Tetragonal SrCaCo4C4 from first principles

SrCaCo4C4 was modelled from SrCo2N2 (I4/mcm) by replacing 50% of the Sr by Ca in an ordered pattern, then replacing N by C.

Method
The geometry is from r2SCAN (our DFT code, 500 eV cutoff) under symmetry constraints. Single-point runs followed with the hybrid HSE06 (our DFT code). Values from PBEsol (our DFT code) follow a separate relaxation.

Computing times, on virtual CPUs of a shared Intel Xeon server
Method | k-points | One run
r2SCAN (our DFT code) | 7×7×7 | 2.3 min on 1 CPU
r2SCAN (VASP) | 7×7×7 | not given
PBEsol (our DFT code) | 7×7×7 | 70 s on 1 CPU
r2SCAN+rVV10 (our DFT code) | 7×7×7 | 92 s on 1 CPU
HSE06 (our DFT code) | 7×7×7 | 99 s on 8 CPUs
HSE06 (VASP) | 6×6×6 | not given
PBEsol+DMFT (w2dynamics) | 8×8×8 | not given
One run is the wall time to compute the 10-atom cell from scratch, at fixed geometry with those k-points, plus any analysis of its bands, orbitals and charges, which differs between methods. HSE06 (VASP) takes its exact exchange from every second k-point along each axis. DMFT's k-points and times are for primitive cells, which can have fewer atoms, and one run covers its bands and all the iterations of its loop.

A machine-learned potential finds that this structure, once disturbed, distorts and gains at least 30 meV per atom. The properties listed below are for a state with no moment on Co. The formation energy's elemental references include diamond-cubic C. HSE06 tends to make a metal's bands too wide and its moments too large, so a GGA is often nearer to measurement. The density of states is a broadened average over interpolated bands, and can be 20% or more from the value at the Fermi level itself.

Structure
The crystal is tetragonal, I422 (No. 97), with a = 6.079 Å, c = 8.167 Å. Its sites are C 8j (0.160, 0.340, 1/4); Co 8j (0.366, 0.134, 1/4); Ca 2b (0, 0, 1/2); Sr 2a (0, 0, 0).

Stability
In r2SCAN it is unstable against its elements.

Properties
Property | r2SCAN | HSE06 | PBEsol
Formation energy (eV/atom) | 0.171 | n/a | 0.180
Volume per atom (Å³) | 15.09 | n/a | 14.77
Density of states at E_F (states/eV per atom) | 0.52 | 0.31 | 0.55

It has no band gap in r2SCAN. It has none in HSE06 either. Dynamical mean-field theory (PBEsol+DMFT in w2dynamics; U = 8.1 eV and J = 0.88 eV on Co d) describes the paramagnet at 600 K. Such results depend on U and J. The paramagnet is a Fermi liquid. It has a mass enhancement of 1.2 and no large unscreened d moment.